Relaxed structures: Sn2S3Se

In Sn2S3Se, a fraction x of the Se atoms was replaced by Te. Every composition used one cell of 12 atoms with 2 of these sites, and the atoms and the lattice relaxed.

Sn2S3Se (C2/m), relaxed in optPBE-vdW (VASP):
{"group": "C2/m", "cell": {"a": 16.468, "b": 3.769, "c": 12.729, "beta": 128.93}, "sites": [["S", "4i", 0.0628, 0, 0.1955], ["S", "4i", 0.1855, 0.5, 0.0536], ["S", "4i", 0.19, 0, 0.558], ["Se", "4i", 0.0657, 0.5, 0.6845], ["Sn", "4i", 0.1255, 0, 0.8765], ["Sn", "4i", 0.1258, 0.5, 0.376]]}

Sn2S3Se (C2/m), relaxed in r2SCAN+rVV10 (our DFT code):
{"group": "C2/m", "cell": {"a": 16.177, "b": 3.705, "c": 12.477, "beta": 128.87}, "sites": [["S", "4i", 0.0626, 0, 0.1952], ["S", "4i", 0.1856, 0.5, 0.0542], ["S", "4i", 0.1901, 0, 0.5586], ["Se", "4i", 0.0656, 0.5, 0.6842], ["Sn", "4i", 0.1256, 0, 0.8763], ["Sn", "4i", 0.1257, 0.5, 0.3763]]}

Sn2S3Se (C2/m), relaxed in LDA (CP2K):
{"group": "C2/m", "cell": {"a": 15.726, "b": 3.674, "c": 11.985, "beta": 127.55}, "sites": [["S", "4i", 0.064, 0, 0.1906], ["S", "4i", 0.185, 0.5, 0.0589], ["S", "4i", 0.1887, 0, 0.5617], ["Se", "4i", 0.0668, 0.5, 0.6814], ["Sn", "4i", 0.1254, 0, 0.8772], ["Sn", "4i", 0.1255, 0.5, 0.3752]]}

Sn4S6TeSe (Cm), relaxed in r2SCAN+D3(BJ) (our DFT code):
{"group": "Cm", "cell": {"a": 16.245, "b": 3.746, "c": 12.83, "beta": 129.02}, "sites": [["S", "2a", 0.067, 0, 0.2035], ["S", "2a", 0.182, 0.5, 0.0417], ["S", "2a", 0.1918, 0, 0.5589], ["S", "2a", 0.3115, 0.5, 0.4485], ["S", "2a", 0.3168, 0, 0.9459], ["S", "2a", 0.4376, 0.5, 0.8006], ["Se", "2a", 0.0669, 0.5, 0.6861], ["Sn", "2a", 0.1254, 0, 0.8721], ["Sn", "2a", 0.127, 0.5, 0.3804], ["Sn", "2a", 0.3739, 0.5, 0.1167], ["Sn", "2a", 0.3751, 0, 0.6261], ["Te", "2a", 0.4249, 0, 0.3195]]}

Sn4S6TeSe (Cm), relaxed in rVV10 (our DFT code):
{"group": "Cm", "cell": {"a": 16.413, "b": 3.783, "c": 12.615, "beta": 127.71}, "sites": [["S", "2a", 0.062, 0, 0.1895], ["S", "2a", 0.1862, 0.5, 0.0677], ["S", "2a", 0.1894, 0, 0.5546], ["S", "2a", 0.3086, 0.5, 0.4351], ["S", "2a", 0.3133, 0, 0.9492], ["S", "2a", 0.4315, 0.5, 0.8026], ["Se", "2a", 0.4351, 0, 0.3178], ["Sn", "2a", 0.1253, 0, 0.8938], ["Sn", "2a", 0.1259, 0.5, 0.37], ["Sn", "2a", 0.3723, 0, 0.6193], ["Sn", "2a", 0.3765, 0.5, 0.1255], ["Te", "2a", 0.074, 0.5, 0.675]]}

Sn4S6TeSe (Cm), relaxed in optPBE-vdW (VASP):
{"group": "Cm", "cell": {"a": 16.652, "b": 3.773, "c": 13.05, "beta": 129.09}, "sites": [["S", "2a", 0.0671, 0, 0.203], ["S", "2a", 0.1847, 0.5, 0.0444], ["S", "2a", 0.1927, 0, 0.5612], ["S", "2a", 0.31, 0.5, 0.4473], ["S", "2a", 0.3148, 0, 0.9406], ["S", "2a", 0.4385, 0.5, 0.8035], ["Se", "2a", 0.0655, 0.5, 0.685], ["Sn", "2a", 0.124, 0, 0.8724], ["Sn", "2a", 0.1277, 0.5, 0.3817], ["Sn", "2a", 0.3737, 0.5, 0.111], ["Sn", "2a", 0.3746, 0, 0.627], ["Te", "2a", 0.4266, 0, 0.3229]]}

Sn4S6TeSe (Cm), relaxed in r2SCAN+rVV10 (our DFT code):
{"group": "Cm", "cell": {"a": 16.283, "b": 3.741, "c": 12.854, "beta": 129.1}, "sites": [["S", "2a", 0.0669, 0, 0.2037], ["S", "2a", 0.1824, 0.5, 0.0419], ["S", "2a", 0.192, 0, 0.5595], ["S", "2a", 0.3112, 0.5, 0.4482], ["S", "2a", 0.3166, 0, 0.9453], ["S", "2a", 0.4378, 0.5, 0.8008], ["Se", "2a", 0.0668, 0.5, 0.6859], ["Sn", "2a", 0.1253, 0, 0.8719], ["Sn", "2a", 0.127, 0.5, 0.3809], ["Sn", "2a", 0.3738, 0.5, 0.116], ["Sn", "2a", 0.3751, 0, 0.626], ["Te", "2a", 0.425, 0, 0.3199]]}

Sn4S6TeSe (Cm), relaxed in HSE06+D3(BJ) (our DFT code):
{"group": "Cm", "cell": {"a": 15.804, "b": 3.711, "c": 12.267, "beta": 127.83}, "sites": [["S", "2a", 0.0684, 0, 0.1975], ["S", "2a", 0.1835, 0.5, 0.0485], ["S", "2a", 0.1901, 0, 0.5612], ["S", "2a", 0.3125, 0.5, 0.4466], ["S", "2a", 0.3153, 0, 0.9386], ["S", "2a", 0.437, 0.5, 0.807], ["Se", "2a", 0.0666, 0.5, 0.6838], ["Sn", "2a", 0.1254, 0, 0.8747], ["Sn", "2a", 0.1267, 0.5, 0.3783], ["Sn", "2a", 0.3748, 0, 0.6284], ["Sn", "2a", 0.3751, 0.5, 0.1145], ["Te", "2a", 0.4247, 0, 0.3209]]}

Sn4S6TeSe (Cm), relaxed in LDA (CP2K):
{"group": "Cm", "cell": {"a": 15.946, "b": 3.672, "c": 12.352, "beta": 127.97}, "sites": [["S", "2a", 0.0617, 0, 0.1904], ["S", "2a", 0.1849, 0.5, 0.0665], ["S", "2a", 0.1892, 0, 0.5543], ["S", "2a", 0.3089, 0.5, 0.4343], ["S", "2a", 0.3141, 0, 0.9512], ["S", "2a", 0.4313, 0.5, 0.8003], ["Se", "2a", 0.4345, 0, 0.3186], ["Sn", "2a", 0.1253, 0.5, 0.3705], ["Sn", "2a", 0.1258, 0, 0.8922], ["Sn", "2a", 0.373, 0, 0.6177], ["Sn", "2a", 0.3757, 0.5, 0.1277], ["Te", "2a", 0.0758, 0.5, 0.6763]]}

Sn2S3Te (C2/m), relaxed in r2SCAN+D3(BJ) (our DFT code) (doubtful: two programs disagree under rVV10):
{"group": "C2/m", "cell": {"a": 16.061, "b": 3.794, "c": 12.941, "beta": 126.27}, "sites": [["S", "4i", 0.1386, 0.5, 0.4521], ["S", "4i", 0.1396, 0.5, 0.9659], ["S", "4i", 0.1432, 0, 0.2135], ["Sn", "4i", 0.2467, 0, 0.6211], ["Sn", "4i", 0.2499, 0, 0.1234], ["Te", "4i", 0.1043, 0, 0.6869]]}

Sn2S3Te (C2/m), relaxed in rVV10 (our DFT code) (doubtful: two programs disagree under rVV10):
{"group": "C2/m", "cell": {"a": 16.376, "b": 3.823, "c": 12.908, "beta": 127.5}, "sites": [["S", "4i", 0.0694, 0, 0.1993], ["S", "4i", 0.1833, 0.5, 0.055], ["S", "4i", 0.1894, 0, 0.5561], ["Sn", "4i", 0.1234, 0, 0.8872], ["Sn", "4i", 0.127, 0.5, 0.3757], ["Te", "4i", 0.0767, 0.5, 0.6798]]}

Sn2S3Te (C2/m), relaxed in HSE06+D3(BJ) (our DFT code):
{"group": "C2/m", "cell": {"a": 15.683, "b": 3.756, "c": 12.598, "beta": 127.53}, "sites": [["S", "4i", 0.0703, 0, 0.2028], ["S", "4i", 0.1788, 0.5, 0.0472], ["S", "4i", 0.1865, 0, 0.552], ["Sn", "4i", 0.1249, 0, 0.8811], ["Sn", "4i", 0.126, 0.5, 0.3753], ["Te", "4i", 0.0792, 0.5, 0.6826]]}

Sn2S3Te (C2/m), relaxed in LDA (CP2K):
{"group": "C2/m", "cell": {"a": 15.875, "b": 3.712, "c": 12.804, "beta": 127.91}, "sites": [["S", "4i", 0.07, 0, 0.205], ["S", "4i", 0.1796, 0.5, 0.0482], ["S", "4i", 0.1882, 0, 0.5545], ["Sn", "4i", 0.1249, 0, 0.8828], ["Sn", "4i", 0.126, 0.5, 0.3778], ["Te", "4i", 0.08, 0.5, 0.681]]}
